Crystal record: ZnHgSe2 (P-6m2)

This crystal was modelled from PbCdSe2 (P-6m2; itself made from InSe by substitution) by replacing Cd by Hg, then replacing Pb by Zn.

Method
Structure relaxed by PBE+D3(BJ) in the program VASP.

Computing times, on virtual CPUs of a shared server
Method | k-points | One run
PBE+D3(BJ) (VASP) | 11×11×3 | 3.1 min on 1 CPU
One run is the wall time to compute the 8-atom cell from scratch, at fixed geometry with those k-points, plus any analysis of its bands, orbitals and charges, which differs between methods.

An atom moved by 1.5 Å as the cell relaxed, so its bonds may not be those that it was built with. A machine-learned potential finds that this structure, once disturbed, distorts and gains at least 79 meV per atom. The density of states is a broadened average over interpolated bands, and can be 20% or more from the value at the Fermi level itself. The orbitals' densities at the program's own Fermi level add up to more than the PBE+D3(BJ) density of states. Two such values in three are over 10% too low, and some by half.

Structure
The crystal is hexagonal (P-6m2). Its primitive cell in POSCAR format:
ZnHgSe2
1.0
4.1311 0 0
-2.0655 3.5776 0
0 0 14.2919
Se Hg Zn
4 2 2
Direct
0 0 0.3109
0.3333 0.6667 0.9115
0.3333 0.6667 0.0885
0 0 0.6891
0.3333 0.6667 0.5936
0.3333 0.6667 0.4064
0 0 0.1475
0 0 0.8525

Properties
Method | Formation energy (eV/atom) | Volume per atom (Å³) | Density of states at E_F (states/eV per atom)
PBE+D3(BJ) | −0.181 | 26.40 | 0.24

It has no band gap in PBE+D3(BJ), and the states at the Fermi level are mainly Se p.